Relaxed structures: VZrCN

The amount of P in VZrCN was varied, by putting it in place of one N atom in cells of 36 and 16 atoms. In each cell the atoms and the lattice relaxed.

VZrCN (P3m1), spin-polarized, relaxed in PBE (Quantum ESPRESSO):
{"group": "P3m1", "cell": {"a": 3.002, "c": 5.596}, "sites": [["C", "1b", "1/3", "2/3", 0.028], ["N", "1b", "1/3", "2/3", 0.4773], ["V", "1c", "2/3", "1/3", 0.2467], ["Zr", "1c", "2/3", "1/3", 0.748]]}

P substituting for N in VZrCN (P3m1), 11.1% P, spin-polarized, relaxed in PBE (Quantum ESPRESSO):
{"group": "R3m", "cell": {"a": 9.133, "c": 16.815}, "sites": [["C", "3a", 0, 0, 0.0877], ["C", "3a", 0, 0, 0.4344], ["C", "3a", 0, 0, 0.7688], ["C", "18c", 0.004, 0.334, 0.4368], ["N", "3a", 0, 0, 0.2838], ["N", "3a", 0, 0, 0.619], ["N", "18c", 0.0022, 0.3417, 0.9499], ["P", "3a", 0, 0, 0.9764], ["V", "9b", 0.0638, 0.5319, 0.6976], ["V", "9b", 0.1084, 0.2168, 0.36], ["V", "9b", 0.1089, 0.2177, 0.696], ["Zr", "9b", 0.1032, 0.5516, 0.5283], ["Zr", "9b", 0.1104, 0.2208, 0.1927], ["Zr", "9b", 0.1106, 0.2213, 0.5288]]}

P substituting for N in VZrCN (P3m1), 25% P, relaxed in PBE (Quantum ESPRESSO):
{"group": "P3m1", "cell": {"a": 6.208, "c": 5.616}, "sites": [["C", "1b", "1/3", "2/3", 0.0775], ["C", "3d", 0.3273, 0.1636, 0.0203], ["N", "3d", 0.3427, 0.1713, 0.4831], ["P", "1b", "1/3", "2/3", 0.4269], ["V", "1a", 0, 0, 0.2363], ["V", "3d", 0.5248, 0.0496, 0.2464], ["Zr", "1a", 0, 0, 0.7389], ["Zr", "3d", 0.5046, 0.0092, 0.757]]}
